Ag5SF4 (I4/m)

The starting structure is a calculated one from the Alexandria database (agm006083441).

Structure relaxed by PBEsol in our DFT code. Also run on that structure: the hybrid HSE06 (our DFT code). Relaxed separately: the machine-learned potential SevenNet-0.

Computing times, on virtual CPUs of a shared AMD EPYC server
Method | k-points | One run
PBEsol (our DFT code) | 7×7×7 | 45 s on 1 CPU
r2SCAN (VASP) | 7×7×7 | not given
OFR2 (VASP) | 7×7×7 | not given
HSE06 (our DFT code) | 7×7×7 | 61 s on 8 CPUs
SevenNet-0 | n/a | under 1 s on 1 CPU
One run is the wall time to compute the 10-atom cell from scratch, at fixed geometry with those k-points, plus any analysis of its bands, orbitals and charges, which differs between methods.

The formation energy's elemental references include the S8 molecule. HSE06 tends to make a metal's bands too wide and its moments too large, so a GGA is often nearer to measurement. The density of states is a broadened average over interpolated bands, and can be 20% or more from the value at the Fermi level itself.

The crystal is tetragonal (I4/m). Its primitive cell in JSON:
{"lattice_angstrom": [[-3.9037, 3.9037, 2.4309], [3.9037, -3.9037, 2.4309], [3.9037, 3.9037, -2.4309]], "species": ["F", "F", "F", "F", "S", "Ag", "Ag", "Ag", "Ag", "Ag"], "fractional": [[0.0641, 0.6795, 0.7436], [0.9359, 0.3205, 0.2564], [0.3205, 0.0641, 0.3846], [0.6795, 0.9359, 0.6154], [0.5, 0.5, 0.0], [0.0, 0.0, 0.0], [0.2129, 0.3871, 0.6], [0.7871, 0.6129, 0.4], [0.6129, 0.2129, 0.8259], [0.3871, 0.7871, 0.1741]]}

Property | PBEsol | HSE06 | SevenNet-0
Formation energy (eV/atom) | −0.763 | n/a | −0.821
Volume per atom (Å³) | 14.82 | n/a | 16.12
Density of states at E_F (states/eV per atom) | 0.45 | 0.36 | n/a
Highest phonon at Γ (cm⁻¹) | 317 | n/a | 245

It has no band gap in PBEsol. It has none in HSE06 either.

At 0 K, PBEsol finds almost no stiffness against one strain.